Crystal record: TiMo2CN2 (P3m1)

TiMo2CN2 was built from TiW2CN2 (P3m1; itself made from WN by substitution) by replacing W by Mo.

r2SCAN: meta-GGA DFT (our DFT code), gave the structure
HSE06: hybrid DFT (our DFT code), relaxed for itself
PBEsol: plane-wave DFT (our DFT code), relaxed for itself
PET-OMat-S: machine-learned potential, relaxed for itself

Computing times, on virtual CPUs of a shared Intel Xeon server
Method | k-points | One run
r2SCAN (our DFT code) | 14×14×4 | 87 s on 2 CPUs
r2SCAN (VASP) | 14×14×4 | not given
PBEsol (our DFT code) | 14×14×4 | 1.7 min on 1 CPU
mBEEF (VASP) | 14×14×4 | not given
HSE06 (our DFT code) | 11×11×3 | 1.8 min on 4 CPUs
RPA@PBEsol (VASP) | n/a | not given
PET-OMat-S | n/a | under 1 s on 1 CPU
PBEsol+DMFT (w2dynamics) | 20×20×6 | not given
One run is the wall time to compute the 6-atom cell from scratch, at fixed geometry with those k-points, plus any analysis of its bands, orbitals and charges, which differs between methods. The RPA's time for a cell covers about twenty starts of its program, on the primitive cell and several k-meshes, which count as one run. DMFT's k-points and times are for primitive cells, which can have fewer atoms, and one run covers its bands and all the iterations of its loop.

r2SCAN tends to overstate a metal's moments. The formation energy's elemental references include diamond-cubic C. HSE06 tends to make a metal's bands too wide and its moments too large, so a GGA is often nearer to measurement. The density of states is a broadened average over interpolated bands, and can be 20% or more from the value at the Fermi level itself. The spins were started parallel, and another order may lie lower.

Property | r2SCAN | HSE06 | PBEsol | PET-OMat-S
Formation energy (eV/atom) | −0.724 | −0.637 | −0.749 | −0.655
Spin moment per atom (μB) | 0.09 | 0.09 | 0.04 | n/a
Volume per atom (Å³) | 10.08 | 9.88 | 9.89 | 10.18
Bulk modulus (GPa) | n/a | n/a | n/a | 302
Density of states at E_F (states/eV per atom) | 0.24 | 0.17 | 0.39 | n/a

It has no band gap in r2SCAN, and the states at the Fermi level are mainly Ti d and Mo d. It has none in HSE06 either. Dynamical mean-field theory (PBEsol+DMFT in w2dynamics; U = 3.7 eV and J = 0.53 eV on Mo d; U = 4.6 eV and J = 0.57 eV on Ti d; a static U of 6 eV on N p) describes the paramagnet at 600 K. Such results depend on U and J, and some true Mott insulators stay metals. The paramagnet is a Fermi liquid. It has a mass enhancement of 1.2 and no large unscreened d moment.

At 0 K, PET-OMat-S finds no imaginary vibration in a supercell of 24 atoms. The RPA's numerical error is about 5 meV per atom in a crystal with a clear gap and 15 in one without (40 in a magnetic metal), or at times three times that, so it doesn't resolve smaller differences. In RPA@PBEsol (VASP), at the r2SCAN geometry and so with some strain energy, this crystal's formation energy from the elements is −0.596 eV/atom.

The crystal is trigonal, P3m1 (No. 156), with a = 2.885 Å, c = 8.395 Å. Its sites are C 1a (0, 0, 0.662); N 1a (0, 0, 0.006), 1a (0, 0, 0.331); Ti 1b (1/3, 2/3, 0.833); Mo 1b (1/3, 2/3, 0.165), 1b (1/3, 2/3, 0.503).